Relaxed structures: BaSrTe2

In BaSrTe2, every Sr atom was replaced by Mg, Ca or Pb. Each began in the structure of BaSrTe2, and the atoms and the lattice relaxed within its symmetry.

BaSrTe2 (P4/mmm), relaxed in r2SCAN (VASP):
{"group": "P4/mmm", "cell": {"a": 4.88, "c": 6.901}, "sites": [["Ba", "1a", 0, 0, 0], ["Sr", "1d", 0.5, 0.5, 0.5], ["Te", "1b", 0, 0, 0.5], ["Te", "1c", 0.5, 0.5, 0]]}

BaSrTe2 (P4/mmm), relaxed in LDA (GPAW):
{"group": "P4/mmm", "cell": {"a": 4.754, "c": 6.722}, "sites": [["Ba", "1a", 0, 0, 0], ["Sr", "1d", 0.5, 0.5, 0.5], ["Te", "1b", 0, 0, 0.5], ["Te", "1c", 0.5, 0.5, 0]]}

BaSrTe2 (P4/mmm), relaxed in SCAN (VASP):
{"group": "P4/mmm", "cell": {"a": 4.876, "c": 6.891}, "sites": [["Ba", "1a", 0, 0, 0], ["Sr", "1d", 0.5, 0.5, 0.5], ["Te", "1b", 0, 0, 0.5], ["Te", "1c", 0.5, 0.5, 0]]}

BaSrTe2 (P4/mmm), relaxed in TPSSh (VASP):
{"group": "P4/mmm", "cell": {"a": 4.875, "c": 6.893}, "sites": [["Ba", "1a", 0, 0, 0], ["Sr", "1d", 0.5, 0.5, 0.5], ["Te", "1b", 0, 0, 0.5], ["Te", "1c", 0.5, 0.5, 0]]}

BaSrTe2 (P4/mmm), relaxed in vdW-DF-C09 (SIESTA):
{"group": "P4/mmm", "cell": {"a": 4.804, "c": 6.794}, "sites": [["Ba", "1a", 0, 0, 0], ["Sr", "1d", 0.5, 0.5, 0.5], ["Te", "1b", 0, 0, 0.5], ["Te", "1c", 0.5, 0.5, 0]]}

BaMgTe2 (P4/mmm), unstable to distortion according to a learned potential, relaxed in PBEsol (VASP):
{"group": "P4/mmm", "cell": {"a": 4.64, "c": 6.567}, "sites": [["Ba", "1a", 0, 0, 0], ["Mg", "1d", 0.5, 0.5, 0.5], ["Te", "1b", 0, 0, 0.5], ["Te", "1c", 0.5, 0.5, 0]]}

BaMgTe2 (P4/mmm), unstable to distortion according to a learned potential, relaxed in LDA (GPAW):
{"group": "P4/mmm", "cell": {"a": 4.602, "c": 6.519}, "sites": [["Ba", "1a", 0, 0, 0], ["Mg", "1d", 0.5, 0.5, 0.5], ["Te", "1b", 0, 0, 0.5], ["Te", "1c", 0.5, 0.5, 0]]}

BaMgTe2 (P4/mmm), unstable to distortion according to a learned potential, relaxed in SCAN (VASP):
{"group": "P4/mmm", "cell": {"a": 4.699, "c": 6.643}, "sites": [["Ba", "1a", 0, 0, 0], ["Mg", "1d", 0.5, 0.5, 0.5], ["Te", "1b", 0, 0, 0.5], ["Te", "1c", 0.5, 0.5, 0]]}

BaMgTe2 (P4/mmm), unstable to distortion according to a learned potential, relaxed in TPSSh (VASP):
{"group": "P4/mmm", "cell": {"a": 4.692, "c": 6.637}, "sites": [["Ba", "1a", 0, 0, 0], ["Mg", "1d", 0.5, 0.5, 0.5], ["Te", "1b", 0, 0, 0.5], ["Te", "1c", 0.5, 0.5, 0]]}

BaMgTe2 (P4/mmm), unstable to distortion according to a learned potential, relaxed in HSE06 (VASP):
{"group": "P4/mmm", "cell": {"a": 4.685, "c": 6.618}, "sites": [["Ba", "1a", 0, 0, 0], ["Mg", "1d", 0.5, 0.5, 0.5], ["Te", "1b", 0, 0, 0.5], ["Te", "1c", 0.5, 0.5, 0]]}

BaMgTe2 (P4/mmm), unstable to distortion according to a learned potential, relaxed in vdW-DF-C09 (SIESTA):
{"group": "P4/mmm", "cell": {"a": 4.66, "c": 6.596}, "sites": [["Ba", "1a", 0, 0, 0], ["Mg", "1d", 0.5, 0.5, 0.5], ["Te", "1b", 0, 0, 0.5], ["Te", "1c", 0.5, 0.5, 0]]}

BaCaTe2 (P4/mmm), relaxed in r2SCAN (VASP):
{"group": "P4/mmm", "cell": {"a": 4.793, "c": 6.773}, "sites": [["Ba", "1a", 0, 0, 0], ["Ca", "1d", 0.5, 0.5, 0.5], ["Te", "1b", 0, 0, 0.5], ["Te", "1c", 0.5, 0.5, 0]]}

BaCaTe2 (P4/mmm), relaxed in PBEsol (VASP):
{"group": "P4/mmm", "cell": {"a": 4.72, "c": 6.669}, "sites": [["Ba", "1a", 0, 0, 0], ["Ca", "1d", 0.5, 0.5, 0.5], ["Te", "1b", 0, 0, 0.5], ["Te", "1c", 0.5, 0.5, 0]]}

BaCaTe2 (P4/mmm), relaxed in LDA (GPAW):
{"group": "P4/mmm", "cell": {"a": 4.671, "c": 6.602}, "sites": [["Ba", "1a", 0, 0, 0], ["Ca", "1d", 0.5, 0.5, 0.5], ["Te", "1b", 0, 0, 0.5], ["Te", "1c", 0.5, 0.5, 0]]}

BaCaTe2 (P4/mmm), relaxed in SCAN (VASP):
{"group": "P4/mmm", "cell": {"a": 4.793, "c": 6.774}, "sites": [["Ba", "1a", 0, 0, 0], ["Ca", "1d", 0.5, 0.5, 0.5], ["Te", "1b", 0, 0, 0.5], ["Te", "1c", 0.5, 0.5, 0]]}

BaCaTe2 (P4/mmm), relaxed in TPSSh (VASP):
{"group": "P4/mmm", "cell": {"a": 4.788, "c": 6.766}, "sites": [["Ba", "1a", 0, 0, 0], ["Ca", "1d", 0.5, 0.5, 0.5], ["Te", "1b", 0, 0, 0.5], ["Te", "1c", 0.5, 0.5, 0]]}

BaCaTe2 (P4/mmm), relaxed in vdW-DF-C09 (SIESTA):
{"group": "P4/mmm", "cell": {"a": 4.725, "c": 6.679}, "sites": [["Ba", "1a", 0, 0, 0], ["Ca", "1d", 0.5, 0.5, 0.5], ["Te", "1b", 0, 0, 0.5], ["Te", "1c", 0.5, 0.5, 0]]}

BaPbTe2 (P4/mmm), unstable to distortion according to a learned potential, relaxed in PBEsol (VASP):
{"group": "P4/mmm", "cell": {"a": 4.743, "c": 6.735}, "sites": [["Ba", "1a", 0, 0, 0], ["Pb", "1d", 0.5, 0.5, 0.5], ["Te", "1b", 0, 0, 0.5], ["Te", "1c", 0.5, 0.5, 0]]}

BaPbTe2 (P4/mmm), unstable to distortion according to a learned potential, relaxed in LDA (GPAW):
{"group": "P4/mmm", "cell": {"a": 4.696, "c": 6.671}, "sites": [["Ba", "1a", 0, 0, 0], ["Pb", "1d", 0.5, 0.5, 0.5], ["Te", "1b", 0, 0, 0.5], ["Te", "1c", 0.5, 0.5, 0]]}

BaPbTe2 (P4/mmm), unstable to distortion according to a learned potential, relaxed in SCAN (VASP):
{"group": "P4/mmm", "cell": {"a": 4.807, "c": 6.821}, "sites": [["Ba", "1a", 0, 0, 0], ["Pb", "1d", 0.5, 0.5, 0.5], ["Te", "1b", 0, 0, 0.5], ["Te", "1c", 0.5, 0.5, 0]]}

BaPbTe2 (P4/mmm), unstable to distortion according to a learned potential, relaxed in TPSSh (VASP):
{"group": "P4/mmm", "cell": {"a": 4.814, "c": 6.809}, "sites": [["Ba", "1a", 0, 0, 0], ["Pb", "1d", 0.5, 0.5, 0.5], ["Te", "1b", 0, 0, 0.5], ["Te", "1c", 0.5, 0.5, 0]]}

BaPbTe2 (P4/mmm), unstable to distortion according to a learned potential, relaxed in HSE06 (VASP):
{"group": "P4/mmm", "cell": {"a": 4.807, "c": 6.797}, "sites": [["Ba", "1a", 0, 0, 0], ["Pb", "1d", 0.5, 0.5, 0.5], ["Te", "1b", 0, 0, 0.5], ["Te", "1c", 0.5, 0.5, 0]]}

BaPbTe2 (P4/mmm), unstable to distortion according to a learned potential, relaxed in vdW-DF-C09 (SIESTA):
{"group": "P4/mmm", "cell": {"a": 4.76, "c": 6.759}, "sites": [["Ba", "1a", 0, 0, 0], ["Pb", "1d", 0.5, 0.5, 0.5], ["Te", "1b", 0, 0, 0.5], ["Te", "1c", 0.5, 0.5, 0]]}

BaCaTe2 (P4/mmm), held on the lattice of BaSrTe2, relaxed in r2SCAN (VASP):
{"group": "P4/mmm", "cell": {"a": 4.88, "c": 6.901}, "sites": [["Ba", "1a", 0, 0, 0], ["Ca", "1d", 0.5, 0.5, 0.5], ["Te", "1b", 0, 0, 0.5], ["Te", "1c", 0.5, 0.5, 0]]}

BaCaTe2 (P4/mmm), held on the lattice of BaSrTe2, relaxed in PBEsol (VASP):
{"group": "P4/mmm", "cell": {"a": 4.804, "c": 6.793}, "sites": [["Ba", "1a", 0, 0, 0], ["Ca", "1d", 0.5, 0.5, 0.5], ["Te", "1b", 0, 0, 0.5], ["Te", "1c", 0.5, 0.5, 0]]}

BaCaTe2 (P4/mmm), held on the lattice of BaSrTe2, relaxed in LDA (GPAW):
{"group": "P4/mmm", "cell": {"a": 4.754, "c": 6.723}, "sites": [["Ba", "1a", 0, 0, 0], ["Ca", "1d", 0.5, 0.5, 0.5], ["Te", "1b", 0, 0, 0.5], ["Te", "1c", 0.5, 0.5, 0]]}

BaCaTe2 (P4/mmm), held on the lattice of BaSrTe2, relaxed in SCAN (VASP):
{"group": "P4/mmm", "cell": {"a": 4.876, "c": 6.891}, "sites": [["Ba", "1a", 0, 0, 0], ["Ca", "1d", 0.5, 0.5, 0.5], ["Te", "1b", 0, 0, 0.5], ["Te", "1c", 0.5, 0.5, 0]]}

BaCaTe2 (P4/mmm), held on the lattice of BaSrTe2, relaxed in TPSSh (VASP):
{"group": "P4/mmm", "cell": {"a": 4.875, "c": 6.893}, "sites": [["Ba", "1a", 0, 0, 0], ["Ca", "1d", 0.5, 0.5, 0.5], ["Te", "1b", 0, 0, 0.5], ["Te", "1c", 0.5, 0.5, 0]]}

BaCaTe2 (P4/mmm), held on the lattice of BaSrTe2, relaxed in HSE06 (VASP):
{"group": "P4/mmm", "cell": {"a": 4.868, "c": 6.882}, "sites": [["Ba", "1a", 0, 0, 0], ["Ca", "1d", 0.5, 0.5, 0.5], ["Te", "1b", 0, 0, 0.5], ["Te", "1c", 0.5, 0.5, 0]]}

BaCaTe2 (P4/mmm), held on the lattice of BaSrTe2, relaxed in vdW-DF-C09 (SIESTA):
{"group": "P4/mmm", "cell": {"a": 4.804, "c": 6.794}, "sites": [["Ba", "1a", 0, 0, 0], ["Ca", "1d", 0.5, 0.5, 0.5], ["Te", "1b", 0, 0, 0.5], ["Te", "1c", 0.5, 0.5, 0]]}
